Computed properties of BaNi2Si (R3m)

BaNi2Si was built from BaCu2Si (R3m) by replacing Cu by Ni.

Method
We optimised the atoms and lattice with plane-wave r2SCAN, keeping the symmetry. For comparison we relaxed it with the hybrid HSE06, PBEsol and the machine-learned potential MACE-MPA-0.

Computing times, on virtual CPUs of a shared Intel Xeon server
Method | k-points | One run
r2SCAN | 11×11×11 | 3.8 min on 1 CPU
PBEsol | 11×11×11 | 3.1 min on 1 CPU
r2SCAN+rVV10 | 11×11×11 | 2.1 min on 1 CPU
HSE06 | 9×9×9 | 2.3 min on 6 CPUs
HISS | 9×9×9 | 2.3 min on 6 CPUs
MACE-MPA-0 | n/a | under 1 s on 1 CPU
One run is the wall time to compute the 4-atom cell from scratch, at fixed geometry with those k-points, plus any analysis of its bands, orbitals and charges, which differs between methods.

A machine-learned potential finds that this structure, once disturbed, distorts and gains at least 75 meV per atom. The properties listed below are for a state with no moment on Ni. The Fermi velocity is from interpolated bands, which at times puts it 10 to 20% too low. HSE06 tends to make a metal's bands too wide and its moments too large, so a GGA is often nearer to measurement. The density of states is a broadened average over interpolated bands, and can be 20% or more from the value at the Fermi level itself.

Structure
The crystal is trigonal (R3m). Its primitive cell in extended XYZ format, in Å:
4
Lattice="4.0179 0 0 -2.0089 -3.4796 0 0 2.3197 -5.7766" pbc="T T T"
Si 2.009 -1.16 -2.609
Ni 0 0 -3.209
Ni 0 -2.32 -2.599
Ba 0 0 -0.044

Properties
Property | Method and value
Formation energy (eV/atom) | r2SCAN gives −0.354, HSE06 gives −0.336, PBEsol gives −0.382, MACE-MPA-0 gives −0.355
Volume per atom (Å³) | r2SCAN gives 20.19, HSE06 gives 20.20, PBEsol gives 19.63, MACE-MPA-0 gives 20.78
Density of states at E_F (states/eV per atom) | r2SCAN gives 0.79, HSE06 gives 0.63, PBEsol gives 0.84
Mean Fermi velocity (10⁵ m/s) | r2SCAN gives 3.5, HSE06 gives 4.6, PBEsol gives 3.4

It has no band gap in r2SCAN, and the states at the Fermi level are mainly Ni d and Si p. It has none in HSE06 or HISS either. With 14×14×14 k-points in place of 11×11×11, r2SCAN gives a mean Fermi velocity of 3.8 × 10⁵ m/s.

Experiment
A sample of this composition has been made, with a cell that fits Pmmn (Braun et al., 2019).

Stability
At 0 K, MACE-MPA-0 finds almost no stiffness against one strain.